Relaxed structures: Hf4RuRh3

In Hf4RuRh3, one Hf atom in 16 was replaced by Nb or Ta. All runs used one cell of 32 atoms, in which the atoms and the lattice relaxed.

Hf4RuRh3 (I4/mmm), relaxed in SOGGA (VASP):
{"group": "I4/mmm", "cell": {"a": 4.481, "c": 13.212}, "sites": [["Hf", "8g", 0, 0.5, 0.1245], ["Rh", "2b", 0, 0, 0.5], ["Rh", "4e", 0, 0, 0.2466], ["Ru", "2a", 0, 0, 0]]}

Hf4RuRh3 (I4/mmm), relaxed in r2SCAN+SOC (our DFT code):
{"group": "I4/mmm", "cell": {"a": 4.526, "c": 13.355}, "sites": [["Hf", "8g", 0, 0.5, 0.1245], ["Rh", "2b", 0, 0, 0.5], ["Rh", "4e", 0, 0, 0.2453], ["Ru", "2a", 0, 0, 0]]}

Nb substituting for Hf in Hf4RuRh3 (I4/mmm), 1 in 16, relaxed in r2SCAN (our DFT code):
32
Lattice="4.5205 4.506 0 4.5205 -4.506 0 0 4.506 -13.3915" pbc="T T T"
Ru 4.52 0 -13.386
Ru 4.522 4.506 -13.386
Hf 4.521 2.253 -11.721
Hf 2.26 4.506 -11.724
Hf 6.781 4.506 -11.717
Hf 4.521 6.759 -11.721
Rh 4.518 0 -10.113
Rh 4.523 4.506 -10.113
Rh 2.26 2.252 -9.967
Rh 6.781 2.254 -9.967
Hf 4.521 2.253 -8.355
Hf 2.26 4.506 -8.367
Hf 4.521 6.759 -8.355
Hf 6.781 4.506 -8.337
Rh 4.564 0 -6.742
Ru 2.26 2.217 -6.675
Ru 6.781 2.289 -6.675
Rh 4.478 4.506 -6.742
Nb 2.26 0 -5.052
Hf 4.521 -2.253 -5.029
Hf 6.781 0 -5.027
Hf 4.521 2.253 -5.029
Rh 2.26 2.251 -3.417
Rh 6.781 2.255 -3.417
Rh 4.508 0 -3.261
Rh 4.533 4.506 -3.261
Hf 4.521 -2.253 -1.674
Hf 2.26 0 -1.688
Hf 6.781 0 -1.671
Hf 4.521 2.253 -1.674
Rh 2.26 -2.253 0
Rh 2.26 2.253 0

Nb substituting for Hf in Hf4RuRh3 (I4/mmm), 1 in 16, relaxed in PBEsol (our DFT code):
32
Lattice="4.4934 4.4821 0 4.4934 -4.4821 0 0 4.4821 -13.2822" pbc="T T T"
Hf 4.493 2.241 -11.627
Hf 2.247 4.482 -11.63
Hf 6.74 4.482 -11.623
Hf 4.493 6.723 -11.627
Rh 4.491 0 -10.009
Rh 4.496 4.482 -10.009
Rh 2.247 2.241 -9.905
Rh 6.74 2.241 -9.905
Hf 4.493 2.241 -8.287
Hf 2.247 4.482 -8.297
Hf 6.74 4.482 -8.27
Hf 4.493 6.723 -8.287
Rh 4.527 0 -6.667
Rh 4.46 4.482 -6.667
Ru 2.247 2.21 -6.621
Ru 6.74 2.272 -6.621
Hf 4.493 -2.241 -4.987
Nb 2.247 0 -5.014
Hf 6.74 0 -4.984
Hf 4.493 2.241 -4.987
Rh 2.247 2.238 -3.373
Rh 6.74 2.244 -3.373
Rh 4.48 0 -3.264
Rh 4.507 4.482 -3.264
Hf 4.493 -2.241 -1.66
Hf 2.247 0 -1.674
Hf 6.74 0 -1.655
Hf 4.493 2.241 -1.66
Ru 4.493 -4.482 0
Rh 2.247 -2.241 -0.003
Ru 4.494 0 0
Rh 2.247 2.241 -0.003

Nb substituting for Hf in Hf4RuRh3 (I4/mmm), 1 in 16, relaxed in SOGGA (VASP):
32
Lattice="4.4739 4.4633 0 4.4739 -4.4633 0 0 4.4633 -13.2308" pbc="T T T"
Hf 4.474 2.232 -11.582
Hf 2.237 4.463 -11.585
Hf 6.711 4.463 -11.577
Hf 4.474 6.695 -11.582
Rh 4.472 0 -9.968
Rh 4.476 4.463 -9.968
Rh 2.237 2.23 -9.869
Rh 6.711 2.233 -9.869
Hf 4.474 2.232 -8.256
Hf 2.237 4.463 -8.267
Hf 4.474 6.695 -8.256
Hf 6.711 4.463 -8.238
Rh 4.505 0 -6.642
Ru 2.237 2.204 -6.598
Ru 6.711 2.259 -6.598
Rh 4.443 4.463 -6.642
Hf 4.474 -2.232 -4.967
Nb 2.237 0 -4.99
Hf 6.711 0 -4.965
Hf 4.474 2.232 -4.967
Rh 2.237 2.231 -3.358
Rh 6.711 2.232 -3.358
Rh 4.463 0 -3.251
Rh 4.485 4.463 -3.251
Hf 4.474 -2.232 -1.653
Hf 2.237 0 -1.669
Hf 4.474 2.232 -1.653
Hf 6.711 0 -1.647
Rh 2.237 -2.231 -0.003
Ru 0 0 0.001
Ru 4.474 0 0.001
Rh 2.237 2.231 -0.003

Ta substituting for Hf in Hf4RuRh3 (I4/mmm), 1 in 16, relaxed in r2SCAN (our DFT code):
32
Lattice="4.5191 4.5067 0 4.5191 -4.5067 0 0 4.5067 -13.3883" pbc="T T T"
Hf 4.519 2.253 -11.72
Hf 2.26 4.507 -11.722
Hf 6.779 4.507 -11.717
Hf 4.519 6.76 -11.72
Rh 4.52 0 -10.112
Rh 4.518 4.507 -10.112
Rh 2.26 2.256 -9.956
Rh 6.779 2.251 -9.956
Hf 4.519 2.253 -8.352
Hf 2.26 4.507 -8.355
Hf 4.519 6.76 -8.352
Hf 6.779 4.507 -8.34
Rh 4.534 0 -6.675
Ru 2.26 2.214 -6.664
Ru 6.779 2.293 -6.664
Rh 4.504 4.507 -6.675
Ta 2.26 0 -5.055
Hf 4.519 -2.253 -5.026
Hf 6.779 0 -5.019
Hf 4.519 2.253 -5.026
Rh 2.26 2.225 -3.441
Rh 6.779 2.281 -3.441
Rh 4.492 0 -3.301
Rh 4.546 4.507 -3.301
Hf 4.519 -2.253 -1.674
Hf 2.26 0 -1.685
Hf 6.779 0 -1.674
Hf 4.519 2.253 -1.674
Rh 6.779 -2.25 -0.003
Ru 4.522 0 -0.009
Rh 6.779 2.25 -0.003
Ru 4.517 4.507 -0.009

Ta substituting for Hf in Hf4RuRh3 (I4/mmm), 1 in 16, relaxed in PBEsol (our DFT code):
32
Lattice="4.4922 4.4836 0 4.4922 -4.4836 0 0 4.4836 -13.2794" pbc="T T T"
Hf 4.492 2.242 -11.626
Hf 2.246 4.484 -11.627
Hf 6.738 4.484 -11.623
Hf 4.492 6.725 -11.626
Rh 4.493 0 -10.008
Rh 4.491 4.484 -10.008
Rh 2.246 2.244 -9.896
Rh 6.738 2.24 -9.896
Hf 4.492 2.242 -8.284
Hf 2.246 4.484 -8.287
Hf 6.738 4.484 -8.275
Hf 4.492 6.725 -8.284
Rh 4.502 0 -6.622
Ru 2.246 2.207 -6.611
Ru 6.738 2.277 -6.611
Rh 4.483 4.484 -6.622
Hf 4.492 -2.242 -4.985
Ta 2.246 0 -5.014
Hf 6.738 0 -4.978
Hf 4.492 2.242 -4.985
Rh 2.246 2.216 -3.394
Rh 6.738 2.268 -3.394
Rh 4.462 0 -3.292
Rh 4.522 4.484 -3.292
Hf 4.492 -2.242 -1.66
Hf 2.246 0 -1.666
Hf 6.738 0 -1.66
Hf 4.492 2.242 -1.66
Rh 6.738 -2.238 -0.005
Ru 4.495 0 -0.008
Rh 6.738 2.238 -0.005
Ru 4.49 4.484 -0.008

Ta substituting for Hf in Hf4RuRh3 (I4/mmm), 1 in 16, relaxed in SOGGA (VASP):
32
Lattice="4.4725 4.4643 0 4.4725 -4.4643 0 0 4.4643 -13.2333" pbc="T T T"
Hf 4.472 2.232 -11.585
Hf 2.236 4.464 -11.587
Hf 6.709 4.464 -11.582
Hf 4.472 6.696 -11.585
Rh 4.473 0 -9.971
Rh 4.471 4.464 -9.971
Rh 2.236 2.233 -9.866
Rh 6.709 2.231 -9.866
Hf 4.472 2.232 -8.257
Hf 2.236 4.464 -8.262
Hf 4.472 6.696 -8.257
Hf 6.709 4.464 -8.246
Rh 4.482 0 -6.605
Ru 2.236 2.201 -6.592
Ru 6.709 2.263 -6.592
Rh 4.463 4.464 -6.605
Hf 4.472 -2.232 -4.967
Ta 2.236 0 -4.994
Hf 6.709 0 -4.962
Hf 4.472 2.232 -4.967
Rh 2.236 2.211 -3.377
Rh 6.709 2.253 -3.377
Rh 4.447 0 -3.278
Rh 4.498 4.464 -3.278
Hf 4.472 -2.232 -1.653
Hf 2.236 0 -1.661
Hf 6.709 0 -1.651
Hf 4.472 2.232 -1.653
Rh 6.709 -2.23 -0.003
Ru 4.474 0 -0.007
Rh 6.709 2.23 -0.003
Ru 4.471 4.464 -0.007

Ta substituting for Hf in Hf4RuRh3 (I4/mmm), 1 in 16, relaxed in r2SCAN+SOC (our DFT code):
32
Lattice="4.5189 4.5077 0 4.5189 -4.5077 0 0 4.5077 -13.3714" pbc="T T T"
Hf 4.519 2.254 -11.706
Hf 2.259 4.508 -11.707
Hf 6.778 4.508 -11.703
Hf 4.519 6.762 -11.706
Rh 4.519 0 -10.096
Rh 4.518 4.508 -10.096
Rh 2.259 2.256 -9.948
Rh 6.778 2.252 -9.948
Hf 4.519 2.254 -8.341
Hf 2.259 4.508 -8.345
Hf 6.778 4.508 -8.33
Hf 4.519 6.762 -8.341
Rh 4.533 0 -6.669
Ru 2.259 2.215 -6.656
Ru 6.778 2.293 -6.656
Rh 4.505 4.508 -6.669
Hf 4.519 -2.254 -5.018
Ta 2.259 0 -5.047
Hf 6.778 0 -5.012
Hf 4.519 2.254 -5.018
Rh 2.259 2.226 -3.433
Rh 6.778 2.281 -3.433
Rh 4.492 0 -3.297
Rh 4.546 4.508 -3.297
Hf 4.519 -2.254 -1.673
Hf 2.259 0 -1.683
Hf 6.778 0 -1.673
Hf 4.519 2.254 -1.673
Rh 6.778 -2.251 -0.004
Ru 4.521 0 -0.008
Rh 6.778 2.251 -0.004
Ru 4.517 4.508 -0.008
